Relaxed structures: LuZnSn2

The outermost plane of Lu on both faces of a (100) film of LuZnSn2 was replaced by Sc, Y or Gd. The film has 16 atoms in its cell. They relaxed, at the in-plane lattice that an earlier step gave it.

A (100) film of LuZnSn2, about 8 Å thick, relaxed in PBEsol:
16
Lattice="4.2615 0 0 0 9.5071 0 0 0 19.3894" pbc="T T F"
Sn 2.131 8.249 6.292
Sn 0 4.622 6.446
Lu 2.131 2.229 6.584
Zn 0 0.208 6.766
Lu 0 7.132 8.411
Sn 2.131 4.733 8.507
Zn 2.131 0.049 8.787
Sn 0 2.071 8.77
Sn 2.131 7.436 10.62
Zn 0 9.459 10.602
Sn 0 4.774 10.882
Lu 2.131 2.375 10.978
Zn 2.131 9.3 12.623
Lu 0 7.278 12.806
Sn 2.131 4.885 12.943
Sn 0 1.258 13.098

A (100) film of LuZnSn2, about 8 Å thick, with Sc for the outermost Lu, relaxed in PBEsol:
16
Lattice="4.2615 0 0 0 9.5071 0 0 0 19.8052" pbc="T T F"
Sn 2.131 8.331 6.508
Sn 0 4.54 6.674
Sc 2.131 2.243 6.931
Zn 0 0.283 6.955
Lu 0 7.143 8.59
Sn 2.131 4.739 8.712
Zn 2.131 0.071 9.01
Sn 0 2.082 8.993
Sn 2.131 7.426 10.812
Zn 0 9.436 10.795
Sn 0 4.768 11.094
Lu 2.131 2.364 11.215
Sc 0 7.264 12.874
Zn 2.131 9.224 12.85
Sn 2.131 4.967 13.131
Sn 0 1.176 13.297

A (100) film of LuZnSn2, about 8 Å thick, with Y for the outermost Lu, relaxed in PBEsol:
16
Lattice="4.2615 0 0 0 9.5071 0 0 0 19.8052" pbc="T T F"
Sn 2.131 8.177 6.529
Y 2.131 2.244 6.703
Sn 0 4.686 6.663
Zn 0 0.145 6.975
Sn 2.131 4.749 8.713
Lu 0 7.132 8.682
Sn 0 2.059 8.933
Zn 2.131 0.036 8.987
Zn 0 9.471 10.818
Sn 2.131 7.448 10.872
Lu 2.131 2.375 11.123
Sn 0 4.758 11.092
Zn 2.131 9.362 12.83
Sn 2.131 4.821 13.142
Y 0 7.263 13.102
Sn 0 1.33 13.276
